Cubic Ni4Al3Pt from first principles

Ni4Al3Pt was derived from NiAl (Pm-3m) by replacing 25% of the Al by Sn in an ordered pattern, then replacing Sn by Pt.

Method
Structure relaxed by PBEsol in the program VASP. Relaxed separately: the machine-learned potential PET-OMat-S.

Computing times, on virtual CPUs of a shared Intel Xeon server
Method | k-points | One run
PBEsol (VASP) | 9×9×9 | 48 s on 1 CPU
r2SCAN (VASP) | 9×9×9 | 2.6 min on 2 CPUs
PET-OMat-S | n/a | under 1 s on 1 CPU
One run is the wall time to compute the 8-atom cell from scratch, at fixed geometry with those k-points, plus any analysis of its bands, orbitals and charges, which differs between methods.

A machine-learned potential finds that this structure, once disturbed, distorts and gains at least 21 meV per atom. The properties listed below are for a state with no moment on Ni. The density of states is a broadened average over interpolated bands, and can be 20% or more from the value at the Fermi level itself.

Structure
The crystal is cubic (Im-3m). Its primitive cell in JSON:
{"lattice_angstrom": [[-2.8891, 2.8891, 2.8891], [2.8891, -2.8891, 2.8891], [2.8891, 2.8891, -2.8891]], "species": ["Pt", "Al", "Al", "Al", "Ni", "Ni", "Ni", "Ni"], "fractional": [[0.5, 0.5, 0.5], [0.0, 0.0, 0.5], [0.5, 0.0, 0.0], [0.0, 0.5, 0.0], [0.0, 0.0, 0.0], [0.5, 0.5, 0.0], [0.0, 0.5, 0.5], [0.5, 0.0, 0.5]]}

Stability
At 0 K, PBEsol finds it unstable, with imaginary vibration at the zone centre (down to 82i cm⁻¹).

Properties
Method | Formation energy (eV/atom) | Volume per atom (Å³) | Density of states at E_F (states/eV per atom) | Highest phonon at Γ (cm⁻¹)
PBEsol | −0.588 | 12.06 | 0.51 | 340
PET-OMat-S | −0.564 | 12.40 | n/a | 326

It has no band gap in PBEsol, and the states at the Fermi level are mainly Ni d.